Rb2PNO6 (Pm)

This crystal was modelled from K2PNO6 (Pm; itself made from KNO3 by substitution) by replacing K by Rb.

The geometry is from PBEsol (GPAW, 850 eV cutoff) under symmetry constraints. Single-point runs followed with the hybrid HSE06@PBE (GPAW) and vdW-DF-cx (VASP). Values from the machine-learned potential SevenNet-0 follow a separate relaxation.

Computing times, on virtual CPUs of a shared server
Method | k-points | One run
PBEsol (GPAW) | 6×5×4 | 4.6 min on 4 CPUs
vdW-DF-cx (VASP) | 6×5×4 | not given
HSE06@PBE (GPAW) | 4×3×2 | 2.2 min on 4 CPUs
SevenNet-0 | n/a | under 1 s on 1 CPU
One run is the wall time to compute the 10-atom cell from scratch, at fixed geometry with those k-points, plus any analysis of its bands, orbitals and charges, which differs between methods.

The formation energy's elemental references include orthorhombic P.

The crystal is monoclinic (Pm). Its primitive cell in fractional coordinates:
a, b, c = 4.817, 5.775, 7.476 Å; α, β, γ = 90°, 111.61°, 90°
N 0.7701 0 0.7618
O 0.312 0.7247 0.1712
O 0.312 0.2753 0.1712
O 0.0563 0.5 0.3689
O 0.9113 0 0.6499
O 0.7014 0.8111 0.8189
O 0.7014 0.1889 0.8189
P 0.2332 0.5 0.2404
Rb 0.8203 0 0.2321
Rb 0.1821 0.5 0.7664

N has 3 O at 1.26 Å.

Property | Method and value
Band gap (eV) | PBEsol gives 3.01, HSE06@PBE gives 5.09, vdW-DF-cx gives 3.05
Formation energy (eV/atom) | PBEsol gives −1.555, SevenNet-0 gives −1.559
Volume per atom (Å³) | PBEsol gives 19.34, SevenNet-0 gives 20.59
Harmonic-mean electron mass (m_e) | PBEsol gives 1.149, vdW-DF-cx gives 1.241

In PBEsol the gap is nearly direct; the valence edge is mainly O p; the conduction edge is mainly O p, O s and P d.

At 0 K, SevenNet-0 finds almost no stiffness against one strain.